Relaxed structures: La2RhIn8

The amount of Ag in La2RhIn8 was varied, by putting it in place of one In atom (site 2 of 3) in cells of 22 and 11 atoms. In each cell the atoms and the lattice relaxed.

La2RhIn8 (P4/mmm), relaxed in PBEsol (our DFT code):
{"group": "P4/mmm", "cell": {"a": 4.674, "c": 12.289}, "sites": [["In", "2e", 0, 0.5, 0.5], ["In", "2h", 0.5, 0.5, 0.3072], ["In", "4i", 0, 0.5, 0.1189], ["La", "2g", 0, 0, 0.3059], ["Rh", "1a", 0, 0, 0]]}

La2RhIn8 (P4/mmm), relaxed in rVV10 (VASP):
{"group": "P4/mmm", "cell": {"a": 4.798, "c": 12.598}, "sites": [["In", "2e", 0, 0.5, 0.5], ["In", "2h", 0.5, 0.5, 0.3075], ["In", "4i", 0, 0.5, 0.1189], ["La", "2g", 0, 0, 0.3058], ["Rh", "1a", 0, 0, 0]]}

La2RhIn8 (P4/mmm), relaxed in HSEsol (our DFT code):
{"group": "P4/mmm", "cell": {"a": 4.661, "c": 12.288}, "sites": [["In", "2e", 0, 0.5, 0.5], ["In", "2h", 0.5, 0.5, 0.306], ["In", "4i", 0, 0.5, 0.1176], ["La", "2g", 0, 0, 0.3059], ["Rh", "1a", 0, 0, 0]]}

La2RhIn8 (P4/mmm), relaxed in HSE06 (our DFT code):
{"group": "P4/mmm", "cell": {"a": 4.715, "c": 12.435}, "sites": [["In", "2e", 0, 0.5, 0.5], ["In", "2h", 0.5, 0.5, 0.306], ["In", "4i", 0, 0.5, 0.1173], ["La", "2g", 0, 0, 0.3056], ["Rh", "1a", 0, 0, 0]]}

La2RhIn8 (P4/mmm), relaxed in rev-vdW-DF2 (CP2K):
{"group": "P4/mmm", "cell": {"a": 4.745, "c": 12.502}, "sites": [["In", "2e", 0, 0.5, 0.5], ["In", "2h", 0.5, 0.5, 0.3075], ["In", "4i", 0, 0.5, 0.1186], ["La", "2g", 0, 0, 0.306], ["Rh", "1a", 0, 0, 0]]}

Ag substituting for In (site 2 of 3) in La2RhIn8 (P4/mmm), 6.25% Ag, relaxed in PBEsol (our DFT code):
{"group": "I4mm", "cell": {"a": 6.599, "c": 24.403}, "sites": [["Ag", "2a", 0, 0, 0.3495], ["In", "2a", 0, 0, 0.1522], ["In", "2a", 0, 0, 0.6554], ["In", "2a", 0, 0, 0.8477], ["In", "8c", 0.2442, 0.2442, 0.2518], ["In", "8c", 0.2449, 0.2449, 0.4387], ["In", "8c", 0.2499, 0.2499, 0.5587], ["La", "4b", 0, 0.5, 0.153], ["La", "4b", 0, 0.5, 0.3466], ["Rh", "4b", 0, 0.5, 0.4997]]}

Ag substituting for In (site 2 of 3) in La2RhIn8 (P4/mmm), 6.25% Ag, relaxed in r2SCAN (VASP):
{"group": "I4mm", "cell": {"a": 6.672, "c": 24.718}, "sites": [["Ag", "2a", 0, 0, 0.3515], ["In", "2a", 0, 0, 0.1515], ["In", "2a", 0, 0, 0.6553], ["In", "2a", 0, 0, 0.8482], ["In", "8c", 0.2443, 0.2443, 0.2515], ["In", "8c", 0.2453, 0.2453, 0.4393], ["In", "8c", 0.2499, 0.2499, 0.558], ["La", "4b", 0, 0.5, 0.1527], ["La", "4b", 0, 0.5, 0.3466], ["Rh", "4b", 0, 0.5, 0.4998]]}

Ag substituting for In (site 2 of 3) in La2RhIn8 (P4/mmm), 6.25% Ag, relaxed in HSEsol (our DFT code):
{"group": "I4mm", "cell": {"a": 6.578, "c": 24.416}, "sites": [["Ag", "2a", 0, 0, 0.3494], ["In", "2a", 0, 0, 0.1516], ["In", "2a", 0, 0, 0.6542], ["In", "2a", 0, 0, 0.8491], ["In", "8c", 0.2447, 0.2447, 0.4393], ["In", "8c", 0.245, 0.245, 0.2518], ["In", "8c", 0.2498, 0.2498, 0.058], ["La", "4b", 0, 0.5, 0.1528], ["La", "4b", 0, 0.5, 0.3468], ["Rh", "4b", 0, 0.5, 0.4999]]}

Ag substituting for In (site 2 of 3) in La2RhIn8 (P4/mmm), 6.25% Ag, relaxed in HSE06 (our DFT code):
{"group": "I4mm", "cell": {"a": 6.655, "c": 24.718}, "sites": [["Ag", "2a", 0, 0, 0.3494], ["In", "2a", 0, 0, 0.1518], ["In", "2a", 0, 0, 0.6543], ["In", "2a", 0, 0, 0.849], ["In", "8c", 0.245, 0.245, 0.4396], ["In", "8c", 0.2455, 0.2455, 0.2516], ["In", "8c", 0.2498, 0.2498, 0.0579], ["La", "4b", 0, 0.5, 0.1526], ["La", "4b", 0, 0.5, 0.3469], ["Rh", "4b", 0, 0.5, 0.5]]}

Ag substituting for In (site 2 of 3) in La2RhIn8 (P4/mmm), 6.25% Ag, relaxed in rev-vdW-DF2 (CP2K):
{"group": "I4mm", "cell": {"a": 6.698, "c": 24.844}, "sites": [["Ag", "2a", 0, 0, 0.3492], ["In", "2a", 0, 0, 0.1526], ["In", "2a", 0, 0, 0.6559], ["In", "2a", 0, 0, 0.8472], ["In", "8c", 0.2447, 0.2447, 0.2517], ["In", "8c", 0.2452, 0.2452, 0.4388], ["In", "8c", 0.2498, 0.2498, 0.5585], ["La", "4b", 0, 0.5, 0.153], ["La", "4b", 0, 0.5, 0.3465], ["Rh", "4b", 0, 0.5, 0.4998]]}

Ag substituting for In (site 2 of 3) in La2RhIn8 (P4/mmm), 12.5% Ag, relaxed in PBEsol (our DFT code):
11
Lattice="0 -4.6432 0 4.6432 0 0 0 0 12.2332" pbc="T T T"
Rh 0 0 0.001
In 0 -2.322 1.526
In 2.322 0 1.526
Ag 2.322 -2.322 3.667
La 0 0 3.761
In 0 -2.322 6.055
In 2.322 0 6.055
In 2.322 -2.322 8.464
La 0 0 8.496
In 0 -2.322 10.807
In 2.322 0 10.807

Ag substituting for In (site 2 of 3) in La2RhIn8 (P4/mmm), 12.5% Ag, relaxed in rVV10 (VASP):
11
Lattice="0 -4.7646 0 4.7646 0 0 0 0 12.5446" pbc="T T T"
In 0 -2.382 1.565
In 2.382 0 1.565
Ag 2.382 -2.382 3.774
La 0 0 3.857
In 0 -2.382 6.212
In 2.382 0 6.212
In 2.382 -2.382 8.662
La 0 0 8.717
In 0 -2.382 11.081
In 2.382 0 11.081
Rh 0 0 12.542

Ag substituting for In (site 2 of 3) in La2RhIn8 (P4/mmm), 12.5% Ag, relaxed in r2SCAN (VASP):
11
Lattice="0 -4.6955 0 4.6955 0 0 0 0 12.391" pbc="T T T"
In 0 -2.348 1.532
In 2.348 0 1.532
Ag 2.348 -2.348 3.658
La 0 0 3.81
In 0 -2.348 6.147
In 2.348 0 6.147
In 2.348 -2.348 8.58
La 0 0 8.621
In 0 -2.348 10.965
In 2.348 0 10.965
Rh 0 0 12.389

Ag substituting for In (site 2 of 3) in La2RhIn8 (P4/mmm), 12.5% Ag, relaxed in HSEsol (our DFT code):
11
Lattice="0 -4.6344 0 4.6344 0 0 0 0 12.2455" pbc="T T T"
In 0 -2.317 1.509
In 2.317 0 1.509
Ag 2.317 -2.317 3.655
La 0 0 3.76
In 0 -2.317 6.07
In 2.317 0 6.07
In 2.317 -2.317 8.486
La 0 0 8.513
In 0 -2.317 10.831
In 2.317 0 10.831
Rh 0 0 12.239

Ag substituting for In (site 2 of 3) in La2RhIn8 (P4/mmm), 12.5% Ag, relaxed in HSE06 (our DFT code):
11
Lattice="0 -4.6902 0 4.6902 0 0 0 0 12.3901" pbc="T T T"
In 0 -2.345 1.522
In 2.345 0 1.522
Ag 2.345 -2.345 3.699
La 0 0 3.801
In 0 -2.345 6.144
In 2.345 0 6.144
In 2.345 -2.345 8.583
La 0 0 8.62
In 0 -2.345 10.963
In 2.345 0 10.963
Rh 0 0 12.379

Ag substituting for In (site 2 of 3) in La2RhIn8 (P4/mmm), 12.5% Ag, relaxed in rev-vdW-DF2 (CP2K):
11
Lattice="0 -4.7158 0 4.7158 0 0 0 0 12.4328" pbc="T T T"
In 0 -2.358 1.55
In 2.358 0 1.55
Ag 2.358 -2.358 3.746
La 0 0 3.824
In 0 -2.358 6.152
In 2.358 0 6.152
In 2.358 -2.358 8.586
La 0 0 8.634
In 0 -2.358 10.986
In 2.358 0 10.986
Rh 0 0 12.431
